Relaxed structures: Ge3Sn2SeTe4

Biaxial strain was applied to Ge3Sn2SeTe4 in the (001) plane. Positive strain is tensile. Indices refer to the conventional cell of the ordered crystal (Imm2). The atoms and the rest of the lattice relaxed, so that the only stress is the imposed one.

Ge3Sn2SeTe4 (Imm2), unstable to distortion according to a learned potential, relaxed in HSE06 (VASP):
{"group": "Imm2", "cell": {"a": 4.214, "b": 6.104, "c": 22.31}, "sites": [["Ge", "2b", 0, 0.5, 0.5941], ["Ge", "2b", 0, 0.5, 0.7922], ["Ge", "2b", 0, 0.5, 0.9972], ["Se", "2a", 0, 0, 0.6014], ["Sn", "2b", 0, 0.5, 0.184], ["Sn", "2b", 0, 0.5, 0.3942], ["Te", "2a", 0, 0, 0.0125], ["Te", "2a", 0, 0, 0.2096], ["Te", "2a", 0, 0, 0.4129], ["Te", "2a", 0, 0, 0.8017]]}

Ge3Sn2SeTe4 (Imm2), unstable to distortion according to a learned potential, relaxed in LDA (VASP):
{"group": "Imm2", "cell": {"a": 4.191, "b": 6.001, "c": 21.353}, "sites": [["Ge", "2b", 0, 0.5, 0.0001], ["Ge", "2b", 0, 0.5, 0.5977], ["Ge", "2b", 0, 0.5, 0.7964], ["Se", "2a", 0, 0, 0.597], ["Sn", "2b", 0, 0.5, 0.1852], ["Sn", "2b", 0, 0.5, 0.397], ["Te", "2a", 0, 0, 0.011], ["Te", "2a", 0, 0, 0.2076], ["Te", "2a", 0, 0, 0.4089], ["Te", "2a", 0, 0, 0.799]]}

Ge3Sn2SeTe4 (Imm2), unstable to distortion according to a learned potential, relaxed in SOGGA (VASP):
{"group": "Imm2", "cell": {"a": 4.182, "b": 5.994, "c": 21.267}, "sites": [["Ge", "2b", 0, 0.5, 0.0005], ["Ge", "2b", 0, 0.5, 0.5988], ["Ge", "2b", 0, 0.5, 0.7975], ["Se", "2a", 0, 0, 0.5956], ["Sn", "2b", 0, 0.5, 0.185], ["Sn", "2b", 0, 0.5, 0.3975], ["Te", "2a", 0, 0, 0.011], ["Te", "2a", 0, 0, 0.2077], ["Te", "2a", 0, 0, 0.4081], ["Te", "2a", 0, 0, 0.7983]]}

Ge3Sn2SeTe4 (Imm2), +1% biaxial strain in the (001) plane, relaxed in HSE06 (VASP):
{"group": "Imm2", "cell": {"a": 4.256, "b": 6.166, "c": 22.147}, "sites": [["Ge", "2b", 0, 0.5, 0.5942], ["Ge", "2b", 0, 0.5, 0.7922], ["Ge", "2b", 0, 0.5, 0.9971], ["Se", "2a", 0, 0, 0.6016], ["Sn", "2b", 0, 0.5, 0.1841], ["Sn", "2b", 0, 0.5, 0.3944], ["Te", "2a", 0, 0, 0.0125], ["Te", "2a", 0, 0, 0.2095], ["Te", "2a", 0, 0, 0.4126], ["Te", "2a", 0, 0, 0.8018]]}

Ge3Sn2SeTe4 (Imm2), +1% biaxial strain in the (001) plane, relaxed in PBEsol (GPAW):
{"group": "Imm2", "cell": {"a": 4.25, "b": 6.082, "c": 21.343}, "sites": [["Ge", "2b", 0, 0.5, 0.5974], ["Ge", "2b", 0, 0.5, 0.796], ["Ge", "2b", 0, 0.5, 0.9996], ["Se", "2a", 0, 0, 0.5974], ["Sn", "2b", 0, 0.5, 0.1852], ["Sn", "2b", 0, 0.5, 0.3968], ["Te", "2a", 0, 0, 0.0112], ["Te", "2a", 0, 0, 0.2079], ["Te", "2a", 0, 0, 0.4091], ["Te", "2a", 0, 0, 0.7993]]}

Ge3Sn2SeTe4 (Imm2), +1% biaxial strain in the (001) plane, relaxed in r2SCAN (VASP):
{"group": "Imm2", "cell": {"a": 4.26, "b": 6.184, "c": 22.356}, "sites": [["Ge", "2b", 0, 0.5, 0.5936], ["Ge", "2b", 0, 0.5, 0.7911], ["Ge", "2b", 0, 0.5, 0.9963], ["Se", "2a", 0, 0, 0.6027], ["Sn", "2b", 0, 0.5, 0.1842], ["Sn", "2b", 0, 0.5, 0.3944], ["Te", "2a", 0, 0, 0.0127], ["Te", "2a", 0, 0, 0.2095], ["Te", "2a", 0, 0, 0.4131], ["Te", "2a", 0, 0, 0.8024]]}

Ge3Sn2SeTe4 (Imm2), +1% biaxial strain in the (001) plane, relaxed in SOGGA (VASP):
{"group": "Imm2", "cell": {"a": 4.225, "b": 6.054, "c": 21.133}, "sites": [["Ge", "2b", 0, 0.5, 0.0005], ["Ge", "2b", 0, 0.5, 0.5988], ["Ge", "2b", 0, 0.5, 0.7974], ["Se", "2a", 0, 0, 0.5958], ["Sn", "2b", 0, 0.5, 0.1852], ["Sn", "2b", 0, 0.5, 0.3976], ["Te", "2a", 0, 0, 0.011], ["Te", "2a", 0, 0, 0.2075], ["Te", "2a", 0, 0, 0.4079], ["Te", "2a", 0, 0, 0.7983]]}

Ge3Sn2SeTe4 (Imm2), +2% biaxial strain in the (001) plane, relaxed in HSE06 (VASP):
{"group": "Imm2", "cell": {"a": 4.298, "b": 6.227, "c": 22.0}, "sites": [["Ge", "2b", 0, 0.5, 0.5942], ["Ge", "2b", 0, 0.5, 0.7922], ["Ge", "2b", 0, 0.5, 0.9969], ["Se", "2a", 0, 0, 0.6017], ["Sn", "2b", 0, 0.5, 0.1841], ["Sn", "2b", 0, 0.5, 0.3946], ["Te", "2a", 0, 0, 0.0125], ["Te", "2a", 0, 0, 0.2095], ["Te", "2a", 0, 0, 0.4123], ["Te", "2a", 0, 0, 0.8019]]}

Ge3Sn2SeTe4 (Imm2), +2% biaxial strain in the (001) plane, relaxed in PBEsol (GPAW):
{"group": "Imm2", "cell": {"a": 4.292, "b": 6.142, "c": 21.213}, "sites": [["Ge", "2b", 0, 0.5, 0.5975], ["Ge", "2b", 0, 0.5, 0.796], ["Ge", "2b", 0, 0.5, 0.9995], ["Se", "2a", 0, 0, 0.5975], ["Sn", "2b", 0, 0.5, 0.1853], ["Sn", "2b", 0, 0.5, 0.3969], ["Te", "2a", 0, 0, 0.0113], ["Te", "2a", 0, 0, 0.2077], ["Te", "2a", 0, 0, 0.4089], ["Te", "2a", 0, 0, 0.7994]]}

Ge3Sn2SeTe4 (Imm2), +2% biaxial strain in the (001) plane, relaxed in r2SCAN (VASP):
{"group": "Imm2", "cell": {"a": 4.302, "b": 6.245, "c": 22.199}, "sites": [["Ge", "2b", 0, 0.5, 0.5936], ["Ge", "2b", 0, 0.5, 0.7911], ["Ge", "2b", 0, 0.5, 0.9962], ["Se", "2a", 0, 0, 0.6028], ["Sn", "2b", 0, 0.5, 0.1843], ["Sn", "2b", 0, 0.5, 0.3945], ["Te", "2a", 0, 0, 0.0127], ["Te", "2a", 0, 0, 0.2094], ["Te", "2a", 0, 0, 0.4129], ["Te", "2a", 0, 0, 0.8025]]}

Ge3Sn2SeTe4 (Imm2), +2% biaxial strain in the (001) plane, relaxed in SOGGA (VASP):
{"group": "Imm2", "cell": {"a": 4.267, "b": 6.114, "c": 21.013}, "sites": [["Ge", "2b", 0, 0.5, 0.0004], ["Ge", "2b", 0, 0.5, 0.5987], ["Ge", "2b", 0, 0.5, 0.7973], ["Se", "2a", 0, 0, 0.596], ["Sn", "2b", 0, 0.5, 0.1853], ["Sn", "2b", 0, 0.5, 0.3977], ["Te", "2a", 0, 0, 0.011], ["Te", "2a", 0, 0, 0.2073], ["Te", "2a", 0, 0, 0.4078], ["Te", "2a", 0, 0, 0.7984]]}

Ge3Sn2SeTe4 (Imm2), +3% biaxial strain in the (001) plane, relaxed in HSE06 (VASP):
{"group": "Imm2", "cell": {"a": 4.34, "b": 6.289, "c": 21.862}, "sites": [["Ge", "2b", 0, 0.5, 0.5943], ["Ge", "2b", 0, 0.5, 0.7922], ["Ge", "2b", 0, 0.5, 0.9968], ["Se", "2a", 0, 0, 0.6018], ["Sn", "2b", 0, 0.5, 0.1841], ["Sn", "2b", 0, 0.5, 0.3947], ["Te", "2a", 0, 0, 0.0126], ["Te", "2a", 0, 0, 0.2094], ["Te", "2a", 0, 0, 0.4121], ["Te", "2a", 0, 0, 0.802]]}

Ge3Sn2SeTe4 (Imm2), +3% biaxial strain in the (001) plane, relaxed in PBEsol (GPAW):
{"group": "Imm2", "cell": {"a": 4.334, "b": 6.203, "c": 21.087}, "sites": [["Ge", "2b", 0, 0.5, 0.5975], ["Ge", "2b", 0, 0.5, 0.7958], ["Ge", "2b", 0, 0.5, 0.9994], ["Se", "2a", 0, 0, 0.5977], ["Sn", "2b", 0, 0.5, 0.1853], ["Sn", "2b", 0, 0.5, 0.397], ["Te", "2a", 0, 0, 0.0113], ["Te", "2a", 0, 0, 0.2076], ["Te", "2a", 0, 0, 0.4088], ["Te", "2a", 0, 0, 0.7995]]}

Ge3Sn2SeTe4 (Imm2), +3% biaxial strain in the (001) plane, relaxed in r2SCAN (VASP):
{"group": "Imm2", "cell": {"a": 4.344, "b": 6.306, "c": 22.053}, "sites": [["Ge", "2b", 0, 0.5, 0.5937], ["Ge", "2b", 0, 0.5, 0.7911], ["Ge", "2b", 0, 0.5, 0.996], ["Se", "2a", 0, 0, 0.603], ["Sn", "2b", 0, 0.5, 0.1843], ["Sn", "2b", 0, 0.5, 0.3947], ["Te", "2a", 0, 0, 0.0128], ["Te", "2a", 0, 0, 0.2093], ["Te", "2a", 0, 0, 0.4126], ["Te", "2a", 0, 0, 0.8026]]}

Ge3Sn2SeTe4 (Imm2), +3% biaxial strain in the (001) plane, relaxed in LDA (VASP):
{"group": "Imm2", "cell": {"a": 4.316, "b": 6.183, "c": 20.961}, "sites": [["Ge", "2b", 0, 0.5, 0.5978], ["Ge", "2b", 0, 0.5, 0.7962], ["Ge", "2b", 0, 0.5, 0.9999], ["Se", "2a", 0, 0, 0.5975], ["Sn", "2b", 0, 0.5, 0.1854], ["Sn", "2b", 0, 0.5, 0.3973], ["Te", "2a", 0, 0, 0.011], ["Te", "2a", 0, 0, 0.2072], ["Te", "2a", 0, 0, 0.4085], ["Te", "2a", 0, 0, 0.7991]]}

Ge3Sn2SeTe4 (Imm2), +3% biaxial strain in the (001) plane, relaxed in SOGGA (VASP):
{"group": "Imm2", "cell": {"a": 4.309, "b": 6.174, "c": 20.894}, "sites": [["Ge", "2b", 0, 0.5, 0.0004], ["Ge", "2b", 0, 0.5, 0.5987], ["Ge", "2b", 0, 0.5, 0.7971], ["Se", "2a", 0, 0, 0.5962], ["Sn", "2b", 0, 0.5, 0.1853], ["Sn", "2b", 0, 0.5, 0.3977], ["Te", "2a", 0, 0, 0.011], ["Te", "2a", 0, 0, 0.2072], ["Te", "2a", 0, 0, 0.4078], ["Te", "2a", 0, 0, 0.7985]]}

Ge3Sn2SeTe4 (Imm2), +3% biaxial strain in the (001) plane, other dimensions held, relaxed in HSE06 (VASP):
{"group": "Imm2", "cell": {"a": 4.34, "b": 6.289, "c": 22.322}, "sites": [["Ge", "2b", 0, 0.5, 0.5933], ["Ge", "2b", 0, 0.5, 0.7909], ["Ge", "2b", 0, 0.5, 0.9962], ["Se", "2a", 0, 0, 0.603], ["Sn", "2b", 0, 0.5, 0.1836], ["Sn", "2b", 0, 0.5, 0.3938], ["Te", "2a", 0, 0, 0.0131], ["Te", "2a", 0, 0, 0.2099], ["Te", "2a", 0, 0, 0.4135], ["Te", "2a", 0, 0, 0.8027]]}

Ge3Sn2SeTe4 (Imm2), +3% biaxial strain in the (001) plane, other dimensions held, relaxed in PBEsol (GPAW):
{"group": "Imm2", "cell": {"a": 4.334, "b": 6.203, "c": 21.481}, "sites": [["Ge", "2b", 0, 0.5, 0.5963], ["Ge", "2b", 0, 0.5, 0.7945], ["Ge", "2b", 0, 0.5, 0.9987], ["Se", "2a", 0, 0, 0.5991], ["Sn", "2b", 0, 0.5, 0.1849], ["Sn", "2b", 0, 0.5, 0.3961], ["Te", "2a", 0, 0, 0.0117], ["Te", "2a", 0, 0, 0.2083], ["Te", "2a", 0, 0, 0.4102], ["Te", "2a", 0, 0, 0.8003]]}

Ge3Sn2SeTe4 (Imm2), +3% biaxial strain in the (001) plane, other dimensions held, relaxed in r2SCAN (VASP):
{"group": "Imm2", "cell": {"a": 4.344, "b": 6.306, "c": 22.527}, "sites": [["Ge", "2b", 0, 0.5, 0.5926], ["Ge", "2b", 0, 0.5, 0.7899], ["Ge", "2b", 0, 0.5, 0.9955], ["Se", "2a", 0, 0, 0.6041], ["Sn", "2b", 0, 0.5, 0.1837], ["Sn", "2b", 0, 0.5, 0.3937], ["Te", "2a", 0, 0, 0.0132], ["Te", "2a", 0, 0, 0.2099], ["Te", "2a", 0, 0, 0.4141], ["Te", "2a", 0, 0, 0.8034]]}

Ge3Sn2SeTe4 (Imm2), +3% biaxial strain in the (001) plane, other dimensions held, relaxed in SOGGA (VASP):
{"group": "Imm2", "cell": {"a": 4.309, "b": 6.174, "c": 21.256}, "sites": [["Ge", "2b", 0, 0.5, 0.5974], ["Ge", "2b", 0, 0.5, 0.7958], ["Ge", "2b", 0, 0.5, 0.9995], ["Se", "2a", 0, 0, 0.5976], ["Sn", "2b", 0, 0.5, 0.185], ["Sn", "2b", 0, 0.5, 0.3968], ["Te", "2a", 0, 0, 0.0115], ["Te", "2a", 0, 0, 0.2079], ["Te", "2a", 0, 0, 0.4091], ["Te", "2a", 0, 0, 0.7994]]}
